Computed properties of Ba2RuFeS6 (Fm-3m)

Ba2RuFeS6 was derived from Ba2RuFeO6 (Fm-3m) by replacing O by S.

Method
The geometry is from PBEsol (VASP, 520 eV cutoff) under symmetry constraints. Single-point runs followed with TASK (VASP). Values from r2SCAN (GPAW) follow a separate relaxation.

Computing times, on virtual CPUs of a shared AMD EPYC server
Method | k-points | One run
PBEsol (VASP) | 7×7×7 | not given
TASK (VASP) | 7×7×7 | not given
r2SCAN (GPAW) | 7×7×7 | 9.8 min on 8 CPUs
One run is the wall time to compute the 10-atom cell from scratch, at fixed geometry with those k-points, plus any analysis of its bands, orbitals and charges, which differs between methods.

A machine-learned potential finds that this structure, once disturbed, distorts and gains at least 81 meV per atom. The formation energy's elemental references include the S8 molecule. TASK is a meta-GGA for band gaps, whose exchange depends strongly on the kinetic energy density, with LDA correlation. The density of states is a broadened average over interpolated bands, and can be 20% or more from the value at the Fermi level itself. The spins were started parallel, and another order may lie lower.

Properties
Property | Method and value
Formation energy (eV/atom) | PBEsol gives −0.909
Spin moment per atom (μB) | PBEsol gives 0.55, TASK gives 0.78, r2SCAN gives 0.79
Volume per atom (Å³) | PBEsol gives 20.41
Density of states at E_F (states/eV per atom) | PBEsol gives 0.94, TASK gives 0.36, r2SCAN gives 0.44

It has no band gap in PBEsol, and the states at the Fermi level are mainly S p, Ru d and Fe d. The hybrid HSE06 in the program VASP has no result, as it failed a test of convergence. PBEsol+DMFT in the program w2dynamics has no result, as it moved more charge than its fixed density allows.

Structure
The crystal is cubic (Fm-3m). Its primitive cell in extended XYZ format, in Å:
10
Lattice="5.3958 -3.8154 0 5.3958 1.9077 -3.3042 5.3958 1.9077 3.3042" pbc="T T T"
S 6.735 -1.922 0
S 9.453 1.922 0
S 6.735 0.961 -1.664
S 9.453 -0.961 1.664
S 6.735 0.961 1.664
S 9.453 -0.961 -1.664
Fe 0 0 0
Ru 8.094 0 0
Ba 4.047 0 0
Ba 12.14 0 0